Relaxed structures: IrCuAl4

In IrCuAl4, one Ir atom in 4 was replaced by Ni or Ga. All runs used one cell of 24 atoms, in which the atoms and the lattice relaxed.

Ni substituting for Ir in IrCuAl4 (I422), 1 in 4, relaxed in PBE (VASP):
{"group": "I422", "cell": {"a": 8.559, "c": 9.938}, "sites": [["Al", "16k", 0.0859, 0.2477, 0.1228], ["Al", "16k", 0.091, 0.2484, 0.6264], ["Cu", "4c", 0, 0.5, 0], ["Cu", "4e", 0, 0, 0.2423], ["Ir", "2b", 0, 0, 0.5], ["Ir", "4d", 0, 0.5, 0.25], ["Ni", "2a", 0, 0, 0]]}

Ga substituting for Ir in IrCuAl4 (I422), 1 in 4, relaxed in PBE (VASP):
{"group": "I422", "cell": {"a": 8.697, "c": 9.919}, "sites": [["Al", "16k", 0.0902, 0.2478, 0.626], ["Al", "16k", 0.0968, 0.2604, 0.1292], ["Cu", "4c", 0, 0.5, 0], ["Cu", "4e", 0, 0, 0.2387], ["Ga", "2a", 0, 0, 0], ["Ir", "2b", 0, 0, 0.5], ["Ir", "4d", 0, 0.5, 0.25]]}
